Relaxed structures: USSe

In USSe, a fraction x of the U atoms was replaced by Zr. Every composition used one cell of 12 atoms with 4 of these sites, and the atoms and the lattice relaxed.

ZrU3S4Se4 (Pm), spin-polarized, relaxed in r2SCAN:
{"group": "Pm", "cell": {"a": 7.309, "b": 4.145, "c": 8.542, "beta": 90.12}, "sites": [["S", "1a", 0.1483, 0, 0.9446], ["S", "1a", 0.6418, 0, 0.5693], ["S", "1b", 0.3515, 0.5, 0.4196], ["S", "1b", 0.8681, 0.5, 0.0699], ["Se", "1a", 0.0337, 0, 0.3328], ["Se", "1a", 0.5242, 0, 0.1587], ["Se", "1b", 0.4623, 0.5, 0.8413], ["Se", "1b", 0.9713, 0.5, 0.6676], ["U", "1a", 0.2692, 0, 0.6248], ["U", "1a", 0.7702, 0, 0.8771], ["U", "1b", 0.7296, 0.5, 0.3714], ["Zr", "1b", 0.2296, 0.5, 0.123]]}

ZrUS2Se2 (Pmn21), spin-polarized, relaxed in r2SCAN:
{"group": "Pmn2_1", "cell": {"a": 4.11, "b": 7.266, "c": 8.361}, "sites": [["S", "2a", 0, 0.119, 0.5703], ["S", "2a", 0, 0.6004, 0.9344], ["Se", "2a", 0, 0.2282, 0.16], ["Se", "2a", 0, 0.7048, 0.3371], ["U", "2a", 0, 0.9794, 0.8727], ["Zr", "2a", 0, 0.4796, 0.6256]]}

Zr3US4Se4 (Pm), spin-polarized, relaxed in PBEsol:
{"group": "Pm", "cell": {"a": 7.106, "b": 3.858, "c": 8.335, "beta": 90.32}, "sites": [["S", "1a", 0.3568, 0, 0.5827], ["S", "1a", 0.8613, 0, 0.9283], ["S", "1b", 0.1402, 0.5, 0.0635], ["S", "1b", 0.6473, 0.5, 0.4302], ["Se", "1a", 0.4749, 0, 0.1524], ["Se", "1a", 0.9622, 0, 0.3368], ["Se", "1b", 0.0247, 0.5, 0.6599], ["Se", "1b", 0.5353, 0.5, 0.8463], ["U", "1b", 0.2728, 0.5, 0.3672], ["Zr", "1a", 0.2282, 0, 0.8722], ["Zr", "1a", 0.7227, 0, 0.6316], ["Zr", "1b", 0.7737, 0.5, 0.1289]]}

Zr3US4Se4 (Pm), spin-polarized, relaxed in r2SCAN:
{"group": "Pm", "cell": {"a": 7.163, "b": 4.054, "c": 8.298, "beta": 90.23}, "sites": [["S", "1a", 0.1383, 0, 0.9407], ["S", "1a", 0.6487, 0, 0.5678], ["S", "1b", 0.3611, 0.5, 0.4162], ["S", "1b", 0.8599, 0.5, 0.0693], ["Se", "1a", 0.0231, 0, 0.3384], ["Se", "1a", 0.5375, 0, 0.1563], ["Se", "1b", 0.4739, 0.5, 0.845], ["Se", "1b", 0.9579, 0.5, 0.6671], ["U", "1a", 0.2709, 0, 0.6275], ["Zr", "1a", 0.7727, 0, 0.8761], ["Zr", "1b", 0.2282, 0.5, 0.1232], ["Zr", "1b", 0.7278, 0.5, 0.3725]]}

ZrSSe (Pnma), relaxed in PBEsol:
{"group": "Pnma", "cell": {"a": 7.09, "b": 3.828, "c": 8.196}, "sites": [["S", "4c", 0.1391, 0.75, 0.0737], ["Se", "4c", 0.0329, 0.75, 0.6555], ["Zr", "4c", 0.2266, 0.25, 0.8714]]}

ZrSSe (Pnma), relaxed in r2SCAN:
{"group": "Pnma", "cell": {"a": 7.11, "b": 3.985, "c": 8.176}, "sites": [["S", "4c", 0.1405, 0.75, 0.0709], ["Se", "4c", 0.0333, 0.75, 0.6582], ["Zr", "4c", 0.2273, 0.25, 0.8739]]}
